Crystal record: SrBi2TiO6 (R3)

The starting structure is a calculated one from the Alexandria database (agm004947619).

The geometry is from r2SCAN (our DFT code, 500 eV cutoff) under symmetry constraints. Values from PBEsol (our DFT code), the machine-learned potential SevenNet-l3i5 and r2SCAN+D3(BJ) (our DFT code) follow a separate relaxation.

Computing times, on virtual CPUs of a shared Intel Xeon server
Method | k-points | One run
r2SCAN (our DFT code) | 5×5×5 | 80 s on 1 CPU
r2SCAN (VASP) | 5×5×5 | not given
PBEsol (our DFT code) | 5×5×5 | 52 s on 1 CPU
rMS-RPBEl (VASP) | 5×5×5 | not given
r2SCAN+D3(BJ) (our DFT code) | 5×5×5 | 47 s on 1 CPU
HSE06 (VASP) | 2×2×2 | not given
SevenNet-l3i5 | n/a | under 1 s on 1 CPU
One run is the wall time to compute the 10-atom cell from scratch, at fixed geometry with those k-points, plus any analysis of its bands, orbitals and charges, which differs between methods. Semilocal runs correct the energies, forces and stresses of HSE06 (VASP) for a coarse k-mesh, and a single run's time leaves them out.

A static permittivity above about 25 can be sensitive to the pseudopotential for Ti. Programs then differ by 10 to 40%, and two that agree can share an error.

Property | Method and value
Formation energy (eV/atom) | r2SCAN gives −2.240, PBEsol gives −2.144, SevenNet-l3i5 gives −2.089, r2SCAN+D3(BJ) gives −2.279
Mean static permittivity | r2SCAN+D3(BJ) gives 34.6
Bulk modulus (GPa) | PBEsol gives 88, SevenNet-l3i5 gives 72
Long-wavelength refractive index | r2SCAN+D3(BJ) gives 2.38
Shear modulus (GPa) | PBEsol gives 23, SevenNet-l3i5 gives 21

At 0 K, PBEsol finds no imaginary vibration at the zone centre, though SevenNet-l3i5 finds a vibration that is very soft or unstable.

The crystal is trigonal (R3). Its primitive cell in fractional coordinates:
a, b, c = 5.999, 5.999, 5.999 Å; α, β, γ = 58.99°, 58.99°, 58.99°
O 0.8707 0.6061 0.3571
O 0.3571 0.8707 0.6061
O 0.6061 0.3571 0.8707
O 0.3809 0.7694 0.2075
O 0.2075 0.3809 0.7694
O 0.7694 0.2075 0.3809
Ti 0.5081 0.5081 0.5081
Sr 0.9983 0.9983 0.9983
Bi 0.2234 0.2234 0.2234
Bi 0.7186 0.7186 0.7186

Sr has 6 O at 2.39 to 2.58 Å; Ti has 6 O at 1.89 to 2.15 Å.